Computed properties of NbRuCo2 (Pmm2)

The starting structure is that of NbCo3 (Pm-3m), with 1/3 of the Co replaced by Ru in one ordered arrangement.

VASP relaxed the cell in PBEsol, with PBE PAW potentials (Co, Nb_sv, Ru_pv), a 450 eV cutoff, Gaussian smearing of 0.1 eV. That geometry also served for r2SCAN (VASP). A copy was also relaxed with the machine-learned potential PET-OMat-S.

Computing times, on virtual CPUs of a shared server
Method | k-points | One run
PBEsol (VASP) | 9×9×3 | 3.3 min on 4 CPUs
r2SCAN (VASP) | 9×9×3 | 5.8 min on 8 CPUs
PET-OMat-S | n/a | under 1 s on 1 CPU
One run is the wall time to compute the 12-atom cell from scratch, at fixed geometry with those k-points, plus any analysis of its bands, orbitals and charges, which differs between methods.

The density of states is a broadened average over interpolated bands, and can be 20% or more from the value at the Fermi level itself. The properties listed below are for a state with no moment on Co. The k-mesh alone can make changes of about 3% in the density of states, so its trend here is hardly resolved.

The crystal is orthorhombic (Pmm2). Its primitive cell in fractional coordinates:
a, b, c = 3.685, 3.685, 11.03 Å; α, β, γ = 90°, 90°, 90°
Co 0.5 0.5 0.0026
Co 0 0.5 0.1705
Co 0.5 0.5 0.3358
Co 0.5 0 0.4946
Co 0 0.5 0.4938
Co 0.5 0 0.836
Nb 0 0 0.0026
Nb 0 0 0.3363
Nb 0 0 0.6619
Ru 0.5 0 0.1693
Ru 0.5 0.5 0.6596
Ru 0 0.5 0.8369

Formation energy (eV/atom): PBEsol gives −0.175, PET-OMat-S gives −0.128
Volume per atom (Å³): PBEsol gives 12.48, PET-OMat-S gives 13.07
Bulk modulus (GPa): PET-OMat-S gives 220
Density of states within 0.4 eV of E_F (states/eV per atom): PBEsol gives 1.07, r2SCAN gives 0.93

It has no band gap in PBEsol, and the states at the Fermi level are mainly Co d and Ru d.

At 0 K, PET-OMat-S finds no imaginary vibration in a supercell of 48 atoms.